Relaxed structures: BiSbSeTe2

In BiSbSeTe2, a fraction x of the Se atoms was replaced by S. Every composition used one cell of 10 atoms with 2 of these sites, and the atoms and the lattice relaxed.

BiSbSeTe2 (Cm), relaxed in r2SCAN (VASP):
{"group": "Cm", "cell": {"a": 21.137, "b": 4.277, "c": 7.405, "beta": 97.07}, "sites": [["Bi", "2a", 0.405, 0, 0.7895], ["Bi", "2a", 0.4075, 0.5, 0.3141], ["Sb", "2a", 0.0883, 0, 0.6897], ["Sb", "2a", 0.0954, 0.5, 0.2042], ["Se", "2a", 0.0013, 0.5, 0.5016], ["Se", "2a", 0.3311, 0.5, 0.6063], ["Te", "2a", 0.0006, 0, 0.0005], ["Te", "2a", 0.1696, 0.5, 0.888], ["Te", "2a", 0.1764, 0, 0.3974], ["Te", "2a", 0.3247, 0, 0.1085]]}

BiSbSeTe2 (Cm), relaxed in PBE+D3 (SIESTA):
{"group": "Cm", "cell": {"a": 20.123, "b": 4.329, "c": 7.488, "beta": 97.38}, "sites": [["Bi", "2a", 0.096, 0, 0.6876], ["Bi", "2a", 0.0996, 0.5, 0.2115], ["Sb", "2a", 0.4008, 0, 0.7939], ["Sb", "2a", 0.4066, 0.5, 0.3081], ["Se", "2a", 0.1785, 0, 0.3957], ["Se", "2a", 0.4987, 0, 0.5], ["Te", "2a", 0.0002, 0, 0.9996], ["Te", "2a", 0.1842, 0.5, 0.8943], ["Te", "2a", 0.3147, 0.5, 0.5993], ["Te", "2a", 0.3207, 0, 0.11]]}

Bi2Sb2SeSTe4 (Cm), relaxed in PBEsol (VASP):
{"group": "Cm", "cell": {"a": 19.757, "b": 4.218, "c": 7.3, "beta": 97.5}, "sites": [["Bi", "2a", 0.0922, 0, 0.6801], ["Bi", "2a", 0.0988, 0.5, 0.2161], ["S", "2a", 0.4988, 0, 0.4978], ["Sb", "2a", 0.401, 0, 0.7903], ["Sb", "2a", 0.4111, 0.5, 0.317], ["Se", "2a", 0.1805, 0, 0.3983], ["Te", "2a", 0.182, 0.5, 0.8918], ["Te", "2a", 0.3124, 0.5, 0.5964], ["Te", "2a", 0.3237, 0, 0.1132], ["Te", "2a", 0.4995, 0.5, 0.9992]]}

Bi2Sb2SeSTe4 (Cm), relaxed in PBE+D3 (SIESTA):
{"group": "Cm", "cell": {"a": 20.083, "b": 4.302, "c": 7.43, "beta": 97.54}, "sites": [["Bi", "2a", 0.4014, 0, 0.7857], ["Bi", "2a", 0.4081, 0.5, 0.3192], ["S", "2a", 0.001, 0.5, 0.5021], ["Sb", "2a", 0.0891, 0, 0.6838], ["Sb", "2a", 0.0986, 0.5, 0.2081], ["Se", "2a", 0.321, 0.5, 0.603], ["Te", "2a", 0, 0, 0.0005], ["Te", "2a", 0.1757, 0.5, 0.8864], ["Te", "2a", 0.1858, 0, 0.402], ["Te", "2a", 0.3193, 0, 0.1093]]}

BiSbSTe2 (Cm), relaxed in r2SCAN (VASP):
{"group": "Cm", "cell": {"a": 20.977, "b": 4.233, "c": 7.334, "beta": 97.74}, "sites": [["Bi", "2a", 0.0927, 0, 0.6806], ["Bi", "2a", 0.0943, 0.5, 0.2187], ["S", "2a", 0.0017, 0.5, 0.4898], ["S", "2a", 0.1625, 0, 0.3975], ["Sb", "2a", 0.4017, 0, 0.7942], ["Sb", "2a", 0.4178, 0.5, 0.316], ["Te", "2a", 0.1756, 0.5, 0.8925], ["Te", "2a", 0.321, 0.5, 0.596], ["Te", "2a", 0.3328, 0, 0.1149], ["Te", "2a", 0.4999, 0.5, 0.9997]]}

BiSbSTe2 (Cm), relaxed in PBEsol (VASP):
{"group": "Cm", "cell": {"a": 19.731, "b": 4.195, "c": 7.262, "beta": 97.74}, "sites": [["Bi", "2a", 0.4, 0, 0.7799], ["Bi", "2a", 0.4056, 0.5, 0.3209], ["S", "2a", 0.3269, 0.5, 0.6017], ["S", "2a", 0.4997, 0, 0.5026], ["Sb", "2a", 0.0878, 0, 0.6833], ["Sb", "2a", 0.1001, 0.5, 0.2107], ["Te", "2a", 0.1764, 0.5, 0.8865], ["Te", "2a", 0.1886, 0, 0.4077], ["Te", "2a", 0.3156, 0, 0.106], ["Te", "2a", 0.4994, 0.5, 0.0007]]}

BiSbSTe2 (Cm), relaxed in PBE+D3 (SIESTA):
{"group": "Cm", "cell": {"a": 19.892, "b": 4.282, "c": 7.396, "beta": 97.82}, "sites": [["Bi", "2a", 0.0944, 0, 0.6793], ["Bi", "2a", 0.1009, 0.5, 0.2195], ["S", "2a", 0.0002, 0.5, 0.4976], ["S", "2a", 0.1733, 0, 0.3977], ["Sb", "2a", 0.4001, 0, 0.7906], ["Sb", "2a", 0.411, 0.5, 0.3151], ["Te", "2a", 0.0014, 0, 0.9999], ["Te", "2a", 0.184, 0.5, 0.8932], ["Te", "2a", 0.312, 0.5, 0.5941], ["Te", "2a", 0.3227, 0, 0.1129]]}
